Computed properties of Ni7PdAu6Al2 (C2)

Ni7PdAu6Al2 was built from Pd4Au3Al (I4/mmm) by replacing 87.5% of the Pd by Ni in an ordered pattern.

Structure relaxed by r2SCAN in the program VASP. Relaxed separately: PBEsol (VASP) and the machine-learned potential PET-OMat-S.

Computing times, on virtual CPUs of a shared Intel Xeon server
Method | k-points | One run
r2SCAN (VASP) | 5×5×5 | 5 min on 16 CPUs
PBEsol (VASP) | 5×5×5 | 2.9 min on 8 CPUs
PET-OMat-S | n/a | under 1 s on 1 CPU
One run is the wall time to compute the 16-atom cell from scratch, at fixed geometry with those k-points, plus any analysis of its bands, orbitals and charges, which differs between methods.

In a related crystal, the density of states within 0.4 eV of E_F still moved on a denser k-mesh. The properties listed below are for a state with no moment on Ni. The density of states is a broadened average over interpolated bands, and can be 20% or more from the value at the Fermi level itself. A review of the runs doubts the density of states, as the average over energy may be far from the value at the Fermi level itself, and can even change the other way.

Formation energy (eV/atom): r2SCAN gives −0.133, PBEsol gives −0.178, PET-OMat-S gives −0.156
Volume per atom (Å³): r2SCAN gives 13.70, PBEsol gives 13.46, PET-OMat-S gives 14.03
Bulk modulus (GPa): PET-OMat-S gives 161
Density of states within 0.4 eV of E_F (states/eV per atom): r2SCAN gives 0.76, PBEsol gives 0.81

It has no band gap in r2SCAN, and the states at the Fermi level are mainly Ni d.

At 0 K, PET-OMat-S finds no imaginary vibration in a supercell of 64 atoms. Its r2SCAN energy of mixing from Pd4Au3Al and Ni4Au3Al in the I4/mmm structure is +10 meV/atom.

The crystal is monoclinic (C2). Its primitive cell in POSCAR format:
Ni7PdAu6Al2
1.0
-3.9609 3.9137 0
-3.9676 -3.9203 0
1.9838 1.9601 7.0597
Al Ni Pd Au
2 7 1 6
Direct
0.9973 0.5047 0.0039
0.5027 0.9992 0.0039
0.75 0.3694 0.2388
0.25 0.8704 0.2409
0.75 0.13 0.76
0.25 0.6304 0.7609
0.75 0.8737 0.2473
0.25 0.3649 0.2297
0.75 0.6272 0.7544
0.25 0.1352 0.7704
0.9874 0.9897 0.0055
0.5126 0.5159 0.0055
0.9987 0.2497 0.4938
0.5013 0.7441 0.4938
0.5 0.2505 0.4956
0 0.745 0.4956